Relaxed structures: NiGe

Films of NiGe with (100) faces were cut to different thicknesses. Each has the bulk's composition, and bare surfaces. The in-plane lattice was held at the bulk's, and all atoms relaxed.

The (100) surface of NiGe (Pnma), 7.9 Å film, relaxed in PBEsol (VASP):
12
Lattice="3.4597 0 0 0 5.7255 0 0 0 20.2988" pbc="T T F"
Ge 2.595 3.455 6.572
Ni 2.595 1.113 7.484
Ni 0.865 4.749 7.584
Ge 0.865 2.347 8.4
Ge 2.595 5.223 9.168
Ni 2.595 1.831 10.113
Ni 0.865 3.895 10.186
Ge 0.865 0.503 11.131
Ge 2.595 3.378 11.899
Ni 2.595 0.977 12.715
Ni 0.865 4.613 12.815
Ge 0.865 2.271 13.727
